Relaxed structures: TaCo4Cu

In TaCo4Cu, every Ta atom was replaced by Ti or W. Each began in the structure of TaCo4Cu, and the atoms and the lattice relaxed within its symmetry.

WCo4Cu (F-43m), relaxed in PBEsol (VASP):
{"group": "F-43m", "cell": {"a": 6.433}, "sites": [["Co", "16e", 0.1242, 0.1242, 0.6242], ["Cu", "4c", 0.25, 0.25, 0.25], ["W", "4a", 0, 0, 0]]}
